Relaxed structures from a DFT study of Ti on Nb's site in Nb2O5 (C2/c)

They can include metastable forms and reference structures, such as a clean host or a free molecule. Learned potentials proposed many of the starting structures, and made any amorphous part.

A periodic cell (Nb19O50Ti, charge -1), relaxed in r2SCAN:
70
Lattice="6.3972 -7.3394 0.0298 -7.8231 -2.4465 5.3619 -4.9713 -7.3394 -5.4214" pbc="T T T"
Nb -0.636 -13.526 -4.055
Nb -3.537 -11.081 -4.059
O -5.266 -6.846 -4.083
Ti -3.512 -6.129 -4.066
O -1.722 -15.044 -3.41
O -1.749 -10.146 -3.396
O 2.161 -11.976 -2.889
O -4.265 -9.533 -2.892
O -7.098 -10.062 -2.558
O -0.693 -12.514 -2.529
O -0.699 -7.613 -2.515
O -3.239 -11.905 -2.014
O 3.154 -9.424 -2
O -3.225 -6.982 -2.038
O -6.043 -12.68 -1.377
Nb -1.446 -11 -1.361
Nb 2.134 -10.986 -1.379
O 0.345 -10.264 -1.36
Nb -7.815 -8.516 -1.391
Nb -4.237 -8.504 -1.391
O -6.032 -7.787 -1.39
Nb -1.448 -6.074 -1.371
Nb -4.28 -13.473 -1.33
Nb 2.138 -6.062 -1.329
O 0.35 -5.35 -1.346
O -2.423 -14.311 -0.704
O -8.848 -11.872 -0.738
O -2.449 -9.429 -0.704
O 3.955 -6.976 -0.67
O -2.455 -4.526 -0.706
O -4.94 -14.966 -0.173
O -4.976 -10.047 -0.203
O 1.426 -7.619 -0.18
O -4.977 -5.169 -0.207
O 1.425 -2.728 -0.158
O -7.822 -14.396 0.144
O -7.807 -9.497 0.142
O -1.424 -11.957 0.187
O -1.438 -7.057 0.167
O -1.427 -2.166 0.175
O -10.341 -10.127 0.634
O -3.95 -12.582 0.684
O -3.955 -7.689 0.676
O 2.459 -5.261 0.7
O -3.949 -2.809 0.671
O -6.783 -11.75 1.296
Nb -8.598 -11.026 1.305
Nb -5 -11.047 1.316
O -0.357 -9.319 1.342
Nb -2.15 -8.61 1.335
O -6.759 -6.882 1.326
Nb -8.56 -6.179 1.318
Nb -4.981 -6.145 1.332
O -0.365 -4.446 1.334
Nb -2.147 -3.715 1.335
Nb 1.44 -8.605 1.353
O -3.171 -10.139 1.993
O -9.56 -7.706 1.96
O -3.167 -5.25 1.994
O -5.685 -9.509 2.506
O 0.71 -7.082 2.529
O -5.683 -4.619 2.525
O -8.538 -5.171 2.843
O -2.136 -7.605 2.86
O -4.658 -6.979 3.37
O -4.651 -2.088 3.367
Nb -2.866 -10.973 4.028
O -1.084 -10.238 4.027
Nb -2.856 -6.068 4.038
Nb -5.692 -3.6 4.056

A periodic cell (Nb19O50Ti, charge +1), relaxed in r2SCAN:
70
Lattice="6.3972 -7.3394 0.0298 -7.8231 -2.4465 5.3619 -4.9713 -7.3394 -5.4214" pbc="T T T"
Ti -3.565 -6.267 -4.179
Nb -0.687 -13.519 -4.06
Nb -3.53 -11.058 -4.07
O -5.303 -6.843 -4.059
O -1.739 -15.056 -3.401
O -1.738 -10.137 -3.388
O 2.842 -11.926 -2.971
O -4.268 -9.539 -2.896
O -0.74 -7.513 -2.606
O -0.707 -12.538 -2.519
O -7.114 -10.062 -2.536
O -3.198 -11.909 -1.988
O 3.148 -9.411 -1.975
O -3.225 -7.005 -2.024
O 0.431 -10.398 -1.509
O -6.064 -12.678 -1.383
Nb -1.473 -10.969 -1.431
Nb -7.824 -8.504 -1.393
Nb -4.264 -8.508 -1.393
O -6.047 -7.782 -1.391
O 0.309 -5.37 -1.376
Nb -4.322 -13.472 -1.292
Nb -1.475 -6.143 -1.29
Nb 2.103 -6.048 -1.332
Nb 2.217 -10.899 -1.167
O -8.862 -11.873 -0.743
O -2.416 -9.424 -0.721
O 3.937 -6.98 -0.668
O -2.456 -14.325 -0.64
O -2.426 -4.559 -0.618
O -4.959 -5.248 -0.285
O -4.983 -15.003 -0.231
O -4.965 -10.048 -0.202
O 1.411 -7.63 -0.187
O 1.422 -2.741 -0.183
O -7.798 -9.508 0.131
O -7.838 -14.39 0.159
O -1.374 -11.86 0.224
O -1.394 -7.088 0.237
O -1.448 -2.184 0.207
O -3.948 -12.553 0.645
O -10.341 -10.143 0.594
O -3.973 -2.832 0.622
O -3.942 -7.718 0.683
O 2.445 -5.264 0.693
Nb -8.494 -5.969 1.233
O -6.778 -11.777 1.305
Nb -8.559 -11.023 1.26
Nb -5.013 -11.018 1.332
O -0.354 -9.347 1.344
O -6.804 -6.891 1.309
Nb -4.988 -6.175 1.299
Nb -2.161 -8.648 1.37
Nb 1.387 -8.528 1.396
O -0.335 -4.478 1.383
Nb -2.091 -3.75 1.383
O -3.175 -10.169 2.015
O -3.19 -5.26 1.985
O -9.967 -7.457 2.125
O -5.699 -9.507 2.5
O 0.697 -7.046 2.515
O -5.695 -4.633 2.458
O -2.142 -7.632 2.883
O -8.545 -5.16 2.858
O -4.658 -2.096 3.346
O -4.676 -6.983 3.357
O -1.074 -10.252 4.049
Nb -2.877 -6.092 4.033
Nb -5.684 -3.632 3.997
Nb -2.856 -10.96 4.074

A periodic cell (Nb19O50Ti, charge +3), relaxed in r2SCAN:
70
Lattice="6.3972 -7.3394 0.0298 -7.8231 -2.4465 5.3619 -4.9713 -7.3394 -5.4214" pbc="T T T"
O -5.175 -6.817 -4.325
Nb -0.815 -13.413 -4.057
Nb -3.588 -10.962 -4.112
Ti -3.284 -6.275 -3.7
O -1.714 -15.002 -3.395
O -1.725 -10.103 -3.4
O 2.166 -11.98 -2.982
O -4.256 -9.456 -2.931
O -0.672 -12.494 -2.507
O -7.108 -10.051 -2.519
O -0.684 -7.57 -2.47
O -3.198 -11.787 -2.112
O 3.167 -9.451 -1.999
O -3.227 -6.978 -2.02
Nb -4.095 -13.267 -1.421
Nb 2.149 -11.105 -1.388
Nb -1.353 -10.876 -1.378
Nb -7.812 -8.514 -1.376
O -6.031 -7.742 -1.437
Nb 2.182 -6.078 -1.366
O -5.96 -12.814 -1.262
O 0.415 -10.216 -1.339
Nb -4.305 -8.576 -1.327
Nb -1.316 -6.039 -1.28
O 0.417 -5.277 -1.296
O -8.81 -11.836 -0.741
O -2.428 -9.387 -0.71
O 3.981 -6.959 -0.69
O -2.438 -4.524 -0.715
O -2.593 -14.382 -0.632
O -6.072 -16.229 -0.278
O -4.983 -10.113 -0.272
O 1.449 -7.58 -0.161
O -4.964 -5.193 -0.226
O 1.381 -2.652 -0.228
O -1.481 -11.968 0.106
O -7.838 -14.352 0.17
O -7.769 -9.483 0.157
O -1.401 -7.038 0.231
O -1.434 -2.142 0.187
O -3.988 -12.654 0.682
O -10.284 -10.059 0.668
O -3.96 -7.699 0.658
O 2.469 -5.218 0.724
O -3.933 -2.791 0.672
O -6.75 -11.769 1.325
Nb -4.984 -11.065 1.31
Nb -2.131 -8.622 1.331
O -6.758 -6.858 1.298
Nb -4.956 -6.168 1.344
Nb -8.511 -6.094 1.325
Nb -8.52 -11 1.354
O -0.358 -9.345 1.373
Nb 1.43 -8.6 1.351
O -0.362 -4.393 1.358
Nb -2.182 -3.688 1.361
O -3.172 -10.15 1.961
O -9.541 -7.672 1.996
O -3.158 -5.247 2.009
O -5.68 -9.519 2.47
O -5.676 -4.558 2.478
O 0.726 -7.079 2.593
O -8.403 -5.043 2.838
O -2.134 -7.631 2.886
O -4.652 -6.962 3.359
O -4.636 -2.05 3.369
Nb -3.007 -11.045 4.018
Nb -2.781 -6.117 4.017
Nb -5.495 -3.666 4.042
O -1.036 -10.028 4.321

A periodic cell (Nb19O50Ti, atomic moments summing to 0.8 μB), relaxed in r2SCAN:
70
Lattice="6.3972 -7.3394 0.0298 -7.8231 -2.4465 5.3619 -4.9713 -7.3394 -5.4214" pbc="T T T"
Nb -0.636 -13.527 -4.062
Nb -3.545 -11.086 -4.056
O -5.264 -6.848 -4.067
Ti -3.571 -6.029 -3.973
O -1.72 -15.049 -3.391
O -1.752 -10.131 -3.4
O 2.124 -11.925 -2.883
O -4.278 -9.529 -2.898
O -0.706 -12.502 -2.539
O -7.105 -10.074 -2.546
O -0.689 -7.619 -2.523
O -3.232 -6.974 -2.063
O -3.243 -11.893 -2.028
O 3.169 -9.416 -1.986
O -6.045 -12.703 -1.367
Nb -1.443 -11.005 -1.353
Nb -7.82 -8.519 -1.407
Nb -4.23 -8.509 -1.399
O -6.045 -7.811 -1.361
Nb -1.438 -6.077 -1.376
O 0.356 -5.349 -1.351
Nb -4.276 -13.461 -1.335
Nb 2.131 -10.95 -1.344
O 0.341 -10.248 -1.349
Nb 2.141 -6.065 -1.338
O -2.432 -14.318 -0.709
O -8.856 -11.866 -0.726
O -2.465 -9.435 -0.709
O 3.957 -6.973 -0.663
O -2.454 -4.531 -0.711
O -4.99 -10.058 -0.215
O 1.429 -7.617 -0.185
O -4.973 -5.177 -0.226
O -4.925 -14.965 -0.142
O 1.438 -2.66 -0.128
O -7.831 -14.394 0.146
O -1.42 -11.963 0.187
O -7.916 -9.518 0.152
O -1.435 -7.066 0.159
O -1.421 -2.162 0.192
O -10.342 -10.077 0.641
O -3.928 -12.584 0.674
O -3.945 -7.707 0.663
O 2.447 -5.253 0.694
O -3.946 -2.808 0.675
O -6.725 -11.794 1.326
Nb -8.491 -11.088 1.33
Nb -4.942 -11.028 1.316
O -0.351 -9.326 1.335
Nb -2.135 -8.604 1.334
O -6.758 -6.896 1.308
Nb -8.551 -6.183 1.325
Nb -4.975 -6.172 1.3
O -0.363 -4.446 1.326
Nb -2.151 -3.721 1.337
Nb 1.434 -8.595 1.351
O -3.158 -10.145 1.992
O -9.574 -7.708 1.963
O -3.177 -5.254 1.988
O -5.682 -9.512 2.493
O 0.707 -7.085 2.532
O -5.708 -4.635 2.466
O -8.533 -5.179 2.85
O -2.138 -7.606 2.86
O -4.663 -6.975 3.36
O -4.659 -2.101 3.359
Nb -2.855 -10.976 4.043
O -1.074 -10.242 4.015
Nb -2.869 -6.071 4.032
Nb -5.697 -3.637 3.983

A periodic cell (Nb19O50Ti, charge +2, atomic moments summing to 0.9 μB), relaxed in r2SCAN:
70
Lattice="6.3972 -7.3394 0.0298 -7.8231 -2.4465 5.3619 -4.9713 -7.3394 -5.4214" pbc="T T T"
O 1.201 -14.05 -4.194
Nb -0.923 -13.378 -4.061
Nb -3.61 -10.92 -4.078
Ti -3.202 -6.247 -3.684
O -1.709 -15.016 -3.403
O -1.728 -10.12 -3.386
O 2.221 -11.979 -2.951
O -4.263 -9.423 -2.925
O -0.705 -12.505 -2.492
O -7.096 -10.06 -2.52
O -0.702 -7.596 -2.501
O -3.222 -11.789 -2.09
O 3.186 -9.439 -2.028
O -3.209 -6.981 -1.981
Nb -4.128 -13.278 -1.432
Nb 2.211 -11.04 -1.399
Nb -1.348 -10.864 -1.37
Nb -7.822 -8.538 -1.392
O -6.037 -7.759 -1.423
Nb 2.192 -6.101 -1.398
O -5.985 -12.83 -1.268
O 0.427 -10.235 -1.349
Nb -4.299 -8.551 -1.295
Nb -1.308 -6.073 -1.269
O 0.423 -5.31 -1.311
O -2.612 -14.405 -0.66
O -8.83 -11.834 -0.735
O -2.421 -9.392 -0.713
O 3.966 -6.955 -0.684
O -2.411 -4.534 -0.708
O -4.952 -10.114 -0.249
O 1.448 -7.592 -0.184
O -4.938 -5.181 -0.237
O 1.428 -2.684 -0.222
O -1.472 -11.967 0.116
O -5.965 -15.827 0.193
O -7.907 -14.326 0.188
O -7.773 -9.484 0.154
O -1.393 -2.135 0.187
O -1.378 -7.048 0.254
O -3.997 -12.686 0.65
O -10.31 -10.076 0.642
O -3.931 -7.704 0.666
O 2.401 -5.222 0.737
O -3.92 -2.791 0.663
O -6.754 -11.771 1.317
Nb -4.965 -11.099 1.323
Nb -8.533 -11.021 1.308
O -0.351 -9.343 1.313
Nb 1.417 -8.605 1.335
O -6.734 -6.876 1.277
Nb -8.492 -6.116 1.278
Nb -4.951 -6.132 1.323
Nb -2.17 -3.682 1.342
Nb -2.14 -8.611 1.376
O -0.362 -4.403 1.366
O -3.176 -10.167 1.962
O -9.487 -7.719 1.994
O -3.137 -5.247 1.998
O -5.696 -9.52 2.436
O -5.658 -4.602 2.467
O 0.722 -7.094 2.573
O -8.52 -5.174 2.825
O -2.137 -7.639 2.912
O -4.639 -2.065 3.347
O -4.644 -6.976 3.356
Nb -2.863 -10.976 4.024
O -1.067 -10.271 3.965
Nb -2.85 -6.06 4.042
Nb -5.659 -3.597 3.999

A periodic cell (Nb47O120Ti, charge -1), relaxed in r2SCAN:
168
Lattice="-12.7944 0 -0.0595 -3.5454 7.3394 -10.813 -3.5454 -7.3394 -10.813" pbc="T T T"
O -17.426 -0.341 -20.992
O -7.386 0.497 -20.281
O -10.246 -0.366 -19.634
O -12.779 0.277 -19.124
O -15.614 -0.282 -18.765
O -11.755 -2.087 -18.259
O -18.143 0.358 -18.296
Nb -9.953 -1.171 -17.594
Nb -6.372 -1.156 -17.601
O -8.169 -0.449 -17.586
Nb -16.362 1.262 -17.63
Nb -12.784 1.264 -17.588
O -14.566 1.985 -17.601
O -17.373 -2.083 -16.972
O -17.368 2.81 -16.959
O -10.976 0.361 -16.924
O -7.094 -2.717 -16.418
O -13.492 -0.286 -16.418
O -7.098 2.159 -16.414
O -9.947 -2.167 -16.064
O -16.351 0.279 -16.087
O -9.944 2.715 -16.046
O -12.465 -2.817 -15.565
O -6.077 -0.362 -15.535
O -12.474 2.092 -15.544
O -8.873 -4.437 -14.899
Nb -10.657 -3.712 -14.899
Nb -7.087 -3.705 -14.894
O -15.282 -1.997 -14.919
Nb -17.063 -1.261 -14.927
Nb -13.49 -1.285 -14.889
O -8.886 0.454 -14.88
Nb -10.675 1.178 -14.878
Nb -7.099 1.177 -14.88
O -15.278 2.905 -14.904
Nb -17.068 3.623 -14.921
Nb -13.496 3.643 -14.887
O -5.288 -2.803 -14.217
O -11.692 -0.367 -14.231
O -5.295 2.081 -14.208
O -11.679 4.529 -14.232
O -14.208 -4.636 -13.747
O -7.815 -2.172 -13.72
O -14.213 0.267 -13.736
O -7.814 2.722 -13.713
O -14.192 5.175 -13.711
O -17.05 -5.169 -13.396
O -10.651 -2.732 -13.362
O -17.057 -0.277 -13.39
O -17.056 4.61 -13.387
O -10.659 2.168 -13.349
O -13.184 -2.119 -12.85
O -13.178 2.802 -12.853
O -6.775 -4.531 -12.845
O -6.788 0.354 -12.831
O -6.781 5.25 -12.835
Nb -11.358 -6.069 -12.199
Nb -7.787 -6.072 -12.18
O -9.569 -5.346 -12.197
Nb -14.226 -3.698 -12.174
Nb -4.978 -3.624 -12.167
O -15.988 -2.902 -12.219
Nb -11.4 -1.21 -12.184
Nb -7.818 -1.188 -12.183
O -9.604 -0.476 -12.186
Nb -14.202 1.26 -12.207
Nb -4.984 1.259 -12.163
O -15.99 1.984 -12.215
Nb -11.378 3.716 -12.184
Nb -7.804 3.712 -12.182
O -9.589 4.436 -12.187
Nb -14.201 6.197 -12.181
Nb -4.975 6.154 -12.165
O -12.364 -4.527 -11.541
O -6.003 -2.082 -11.514
O -12.402 0.355 -11.536
O -6.003 2.805 -11.514
O -12.394 5.254 -11.546
O -14.88 -5.185 -11.01
O -8.517 -2.737 -11.02
O -14.922 -0.282 -11.046
O -8.524 2.162 -11.023
O -14.924 4.619 -11.048
O -8.515 7.062 -11.023
O -11.344 -7.05 -10.668
O -11.369 2.723 -10.655
O -4.973 -4.609 -10.637
O -11.363 -2.176 -10.648
O -4.975 0.274 -10.631
O -4.97 5.17 -10.629
O -13.878 -2.806 -10.157
O -13.892 2.082 -10.166
O -7.48 -5.26 -10.144
O -7.497 -0.368 -10.139
O -7.5 4.528 -10.138
Nb -5.608 -6.187 -9.466
Ti -14.876 -6.133 -9.512
O -10.294 -4.449 -9.487
Nb -12.091 -3.743 -9.484
Nb -8.504 -3.742 -9.495
O -3.906 -1.997 -9.465
Nb -14.91 -1.277 -9.518
Nb -5.694 -1.277 -9.469
O -10.302 0.451 -9.492
Nb -12.089 1.176 -9.497
Nb -8.516 1.175 -9.49
O -3.911 2.9 -9.468
Nb -14.917 3.629 -9.521
Nb -5.696 3.628 -9.468
O -10.316 5.382 -9.507
Nb -12.133 6.106 -9.504
Nb -8.529 6.079 -9.488
O -13.102 -5.267 -8.847
O -6.711 -2.814 -8.817
O -13.11 -0.362 -8.846
O -6.715 2.081 -8.822
O -13.115 4.532 -8.846
O -2.804 -4.634 -8.311
O -9.227 -2.184 -8.323
O -2.837 0.272 -8.298
O -9.237 2.721 -8.33
O -2.847 5.161 -8.299
O -12.078 -2.733 -7.958
O -12.08 2.168 -7.966
O -5.669 -5.175 -7.935
O -5.683 -0.281 -7.941
O -5.686 4.611 -7.933
O -14.6 -2.087 -7.476
O -14.603 2.803 -7.475
O -8.208 -4.543 -7.438
O -8.205 0.355 -7.447
Nb -2.826 -3.654 -6.797
Nb -6.394 -3.65 -6.775
O -4.616 -2.914 -6.775
Nb -12.798 -1.193 -6.804
Nb -9.221 -1.195 -6.797
O -11.01 -0.467 -6.801
Nb -6.402 1.26 -6.778
Nb -2.828 1.261 -6.766
O -4.616 1.986 -6.773
Nb -12.803 3.716 -6.809
Nb -9.227 3.711 -6.798
O -11.013 4.435 -6.798
O -13.82 0.357 -6.156
O -7.421 -2.096 -6.124
O -7.424 2.805 -6.132
O -9.95 -2.723 -5.617
O -3.551 -0.28 -5.603
O -9.944 2.165 -5.637
O -12.793 -2.169 -5.263
O -12.796 2.725 -5.278
O -6.393 0.274 -5.246
O -8.914 -0.366 -4.751
O -2.523 -2.81 -4.715
O -2.521 2.084 -4.726
O -5.328 -1.995 -4.075
Nb -7.115 -1.273 -4.082
Nb -3.542 -1.271 -4.073
O -11.726 0.453 -4.114
Nb -13.513 1.178 -4.113
Nb -9.939 1.18 -4.102
O -1.739 -0.364 -3.401
O -8.131 2.085 -3.44
O -4.25 0.271 -2.897
O -7.097 -0.279 -2.555
O -9.615 0.368 -2.061
O -12.449 -0.449 -1.428
O -2.438 0.361 -0.699

A periodic cell (Nb47O120Ti, charge +1), relaxed in r2SCAN:
168
Lattice="-12.7944 0 -0.0595 -3.5454 7.3394 -10.813 -3.5454 -7.3394 -10.813" pbc="T T T"
O -17.43 -0.347 -21.025
O -7.425 0.505 -20.254
O -10.261 -0.377 -19.639
O -12.782 0.279 -19.131
O -15.662 -0.167 -18.863
O -11.759 -2.084 -18.261
O -18.15 0.346 -18.286
Nb -9.96 -1.178 -17.587
Nb -6.383 -1.172 -17.6
O -8.174 -0.462 -17.588
Nb -16.381 1.201 -17.557
Nb -12.812 1.25 -17.593
O -14.599 1.97 -17.629
O -17.37 -2.075 -16.965
O -10.978 0.363 -16.931
O -17.321 2.795 -16.879
O -7.057 2.109 -16.503
O -7.096 -2.724 -16.415
O -13.497 -0.276 -16.413
O -9.922 2.737 -16.06
O -9.952 -2.165 -16.048
O -16.309 0.259 -16.024
O -12.473 -2.81 -15.558
O -12.448 2.093 -15.566
O -6.064 -0.367 -15.527
O -8.89 -4.446 -14.893
Nb -10.669 -3.702 -14.889
Nb -7.111 -3.714 -14.891
O -15.295 -2.016 -14.914
Nb -17.091 -1.299 -14.897
Nb -13.522 -1.298 -14.887
O -8.872 0.469 -14.908
Nb -10.658 1.19 -14.907
Nb -7.083 1.19 -14.915
O -15.224 2.881 -14.867
Nb -16.979 3.6 -14.896
Nb -13.441 3.658 -14.906
O -5.307 -2.831 -14.201
O -11.683 -0.366 -14.228
O -5.285 2.093 -14.222
O -11.665 4.536 -14.247
O -14.201 -4.624 -13.752
O -7.799 2.736 -13.762
O -14.189 5.182 -13.753
O -7.82 -2.174 -13.718
O -14.203 0.267 -13.735
O -17.065 -5.176 -13.374
O -17.075 -0.299 -13.374
O -10.651 2.17 -13.37
O -17.053 4.624 -13.385
O -10.655 -2.739 -13.339
O -13.177 -2.115 -12.856
O -6.799 0.361 -12.85
O -13.161 2.817 -12.863
O -6.781 5.256 -12.857
O -6.795 -4.534 -12.827
Nb -11.412 -1.133 -12.279
Nb -11.385 -6.059 -12.2
Nb -7.819 -6.054 -12.16
O -9.592 -5.329 -12.193
Nb -14.255 -3.705 -12.171
Nb -4.995 -3.632 -12.151
O -16.006 -2.903 -12.23
Nb -7.816 -1.181 -12.19
O -9.616 -0.462 -12.216
Nb -14.215 1.294 -12.226
Nb -4.995 1.257 -12.17
O -16.006 1.999 -12.244
Nb -11.364 3.717 -12.192
Nb -7.797 3.701 -12.208
O -9.578 4.439 -12.206
Nb -14.207 6.18 -12.216
Nb -4.979 6.158 -12.171
O -12.404 0.372 -11.559
O -12.394 -4.53 -11.482
O -6.022 -2.084 -11.521
O -6.007 2.809 -11.527
O -12.389 5.262 -11.544
O -14.922 -5.217 -11.061
O -14.939 -0.238 -11.053
O -8.524 2.16 -11.051
O -14.915 4.618 -11.068
O -8.548 -2.729 -11.015
O -8.527 7.064 -11.028
O -11.348 -7.059 -10.687
O -11.356 2.732 -10.662
O -4.987 -4.603 -10.611
O -11.336 -2.068 -10.623
O -4.989 0.281 -10.632
O -4.977 5.181 -10.631
O -7.513 -5.26 -10.15
O -13.896 -2.752 -10.2
O -13.886 2.099 -10.179
O -7.501 4.529 -10.152
O -7.508 -0.366 -10.148
Ti -14.932 -6.257 -9.617
Nb -12.039 -3.499 -9.588
Nb -5.664 -6.189 -9.482
O -10.356 -4.435 -9.484
Nb -8.535 -3.73 -9.494
O -3.907 -1.985 -9.482
Nb -5.705 -1.27 -9.474
Nb -14.935 -1.221 -9.525
O -10.305 0.47 -9.494
Nb -12.092 1.196 -9.496
Nb -8.521 1.19 -9.505
O -3.907 2.908 -9.481
Nb -14.922 3.64 -9.531
Nb -5.697 3.635 -9.473
O -10.316 5.367 -9.488
Nb -12.106 6.081 -9.533
Nb -8.518 6.071 -9.495
O -6.729 -2.822 -8.84
O -13.109 -0.347 -8.84
O -6.714 2.081 -8.831
O -13.111 4.553 -8.844
O -13.516 -4.993 -8.683
O -14.905 -4.581 -8.44
O -9.243 -2.175 -8.33
O -2.844 0.3 -8.3
O -9.234 2.734 -8.341
O -2.848 5.175 -8.317
O -12.092 -2.692 -7.955
O -12.08 2.18 -7.964
O -5.694 -5.202 -7.946
O -5.69 -0.292 -7.937
O -5.693 4.605 -7.933
O -14.609 -2.046 -7.459
O -8.202 0.365 -7.457
O -14.604 2.822 -7.479
O -8.203 -4.538 -7.434
O -4.526 -3.048 -6.924
Nb -6.418 -3.664 -6.804
Nb -9.205 -1.181 -6.804
Nb -12.778 -1.148 -6.781
O -10.994 -0.448 -6.785
Nb -6.407 1.275 -6.787
Nb -2.829 1.292 -6.765
O -4.618 1.996 -6.773
Nb -12.8 3.728 -6.801
Nb -9.232 3.713 -6.802
O -11.017 4.453 -6.799
Nb -2.74 -3.54 -6.599
O -7.396 -2.093 -6.152
O -13.822 0.376 -6.153
O -7.431 2.81 -6.13
O -9.931 -2.726 -5.642
O -3.548 -0.279 -5.608
O -9.95 2.166 -5.644
O -12.802 -2.168 -5.26
O -6.391 0.285 -5.253
O -12.801 2.737 -5.266
O -2.533 -2.821 -4.78
O -8.902 -0.364 -4.754
O -2.532 2.081 -4.719
O -5.316 -1.992 -4.116
Nb -7.106 -1.243 -4.087
O -11.729 0.459 -4.108
Nb -13.51 1.199 -4.104
Nb -9.941 1.186 -4.107
Nb -3.573 -1.186 -4.033
O -1.74 -0.36 -3.406
O -8.14 2.086 -3.43
O -4.286 0.299 -2.917
O -7.084 -0.271 -2.554
O -9.615 0.367 -2.064
O -12.445 -0.446 -1.415
O -2.46 0.365 -0.708

A periodic cell (Nb47O120Ti, charge +3), relaxed in r2SCAN:
168
Lattice="-12.7944 0 -0.0595 -3.5454 7.3394 -10.813 -3.5454 -7.3394 -10.813" pbc="T T T"
O -17.398 -0.322 -20.926
O -7.301 0.488 -20.563
Ti -18.213 1.017 -19.917
O -10.218 -0.37 -19.657
O -12.739 0.304 -19.173
O -15.6 -0.264 -18.712
O -11.742 -2.08 -18.265
O -18.144 0.327 -18.247
Nb -9.933 -1.204 -17.602
O -8.143 -0.452 -17.646
Nb -12.703 1.273 -17.634
O -14.492 2.047 -17.568
Nb -6.423 -1.309 -17.498
Nb -16.228 1.298 -17.537
O -17.344 2.803 -16.972
O -17.354 -2.095 -16.943
O -10.954 0.366 -16.94
O -13.497 -0.266 -16.518
O -7.054 2.147 -16.452
O -7.125 -2.767 -16.397
O -9.92 -2.166 -16.061
O -9.924 2.733 -16.064
O -16.299 0.287 -16.031
O -12.452 -2.78 -15.574
O -12.445 2.093 -15.559
O -6.048 -0.369 -15.524
Nb -13.481 -1.218 -14.976
O -8.885 -4.446 -14.871
Nb -10.68 -3.708 -14.891
O -15.248 -1.99 -14.891
Nb -17.044 -1.283 -14.907
O -8.843 0.462 -14.903
Nb -10.62 1.183 -14.923
Nb -7.051 1.191 -14.898
O -15.282 2.933 -14.915
Nb -13.473 3.613 -14.908
Nb -17.054 3.675 -14.907
Nb -7.1 -3.772 -14.827
O -11.657 -0.353 -14.252
O -5.275 -2.824 -14.198
O -5.273 2.128 -14.199
O -11.695 4.54 -14.229
O -14.183 0.315 -13.798
O -14.239 -4.654 -13.654
O -7.798 -2.166 -13.725
O -7.812 2.719 -13.731
O -14.209 5.189 -13.71
O -17.074 -5.19 -13.387
O -10.661 -2.701 -13.368
O -17.044 -0.292 -13.37
O -10.628 2.155 -13.357
O -16.945 4.727 -13.384
O -13.172 -2.018 -12.945
O -13.173 2.816 -12.862
O -6.793 -4.542 -12.831
O -6.756 0.37 -12.845
O -6.813 5.231 -12.822
Nb -14.077 -3.483 -12.254
Nb -11.374 -6.109 -12.183
Nb -7.831 -6.104 -12.21
O -9.609 -5.343 -12.187
Nb -4.958 -3.641 -12.169
Nb -7.734 -1.187 -12.196
Nb -11.289 -1.124 -12.223
O -9.537 -0.431 -12.154
Nb -14.19 1.25 -12.232
Nb -4.953 1.259 -12.157
O -15.967 1.991 -12.218
Nb -11.342 3.649 -12.217
O -9.587 4.44 -12.184
Nb -5.165 6.06 -12.191
O -15.94 -3.022 -12.127
Nb -7.846 3.611 -12.148
Nb -14.053 6.083 -12.147
O -12.377 0.366 -11.567
O -12.57 -4.632 -11.494
O -5.979 -2.079 -11.521
O -5.994 2.803 -11.512
O -12.379 5.255 -11.523
O -16.035 -6.468 -11.135
O -14.893 -0.319 -11.09
O -8.51 -2.724 -11.025
O -8.54 2.132 -11.014
O -14.967 4.644 -11.035
O -8.5 7.051 -11.032
O -11.43 -2.208 -10.734
O -11.357 2.718 -10.658
O -11.349 -7.073 -10.64
O -4.986 -4.591 -10.612
O -4.961 0.285 -10.616
O -5.005 5.176 -10.622
O -13.957 -2.902 -10.192
O -13.886 2.084 -10.182
O -7.489 -5.264 -10.115
O -7.484 -0.368 -10.122
O -7.494 4.509 -10.135
Nb -5.791 -6.09 -9.49
O -10.309 -4.433 -9.517
Nb -12.089 -3.704 -9.522
Nb -8.538 -3.656 -9.469
O -3.904 -1.994 -9.466
Nb -14.927 -1.273 -9.532
Nb -5.687 -1.251 -9.451
O -10.313 0.43 -9.497
Nb -8.533 1.139 -9.454
Nb -12.101 1.173 -9.501
O -3.898 2.905 -9.465
Nb -14.911 3.618 -9.519
Nb -5.702 3.592 -9.457
O -10.288 5.349 -9.475
Nb -8.504 6.055 -9.494
Nb -12.068 6.087 -9.433
O -13.114 -0.385 -8.875
O -13.093 -5.298 -8.817
O -6.699 -2.812 -8.817
O -6.719 2.066 -8.81
O -13.105 4.542 -8.846
O -2.804 -4.684 -8.408
O -9.237 -2.162 -8.314
O -2.831 0.278 -8.329
O -9.237 2.707 -8.317
O -2.832 5.165 -8.283
O -12.083 -2.73 -7.994
O -12.091 2.152 -7.966
O -5.654 -5.207 -7.926
O -5.685 -0.29 -7.906
O -5.681 4.592 -7.93
O -8.16 -4.515 -7.454
O -14.599 -2.122 -7.51
O -14.606 2.811 -7.482
O -8.213 0.36 -7.433
Nb -2.8 -3.705 -6.858
Nb -6.382 -3.587 -6.769
O -4.574 -2.942 -6.805
Nb -12.821 -1.177 -6.822
Nb -9.252 -1.169 -6.761
O -11.029 -0.452 -6.81
Nb -6.405 1.264 -6.756
Nb -2.84 1.268 -6.792
O -4.622 1.993 -6.782
Nb -12.791 3.695 -6.796
Nb -9.226 3.707 -6.792
O -11.015 4.433 -6.797
O -13.841 0.355 -6.168
O -7.415 -2.071 -6.11
O -7.432 2.81 -6.112
O -3.579 -0.292 -5.659
O -9.943 -2.71 -5.612
O -9.962 2.194 -5.589
O -12.796 -2.166 -5.294
O -12.8 2.706 -5.267
O -6.403 0.295 -5.213
O -2.516 -2.809 -4.727
O -8.93 -0.345 -4.741
O -2.542 2.068 -4.729
O -5.347 -1.992 -4.09
Nb -7.123 -1.259 -4.073
Nb -3.554 -1.274 -4.138
O -11.745 0.435 -4.068
Nb -13.524 1.163 -4.113
Nb -9.966 1.191 -4.065
O -1.772 -0.369 -3.422
O -8.16 2.11 -3.396
O -4.281 0.264 -2.928
O -7.133 -0.278 -2.52
O -9.647 0.352 -2.033
O -12.433 -0.274 -1.154
O -2.441 0.366 -0.732
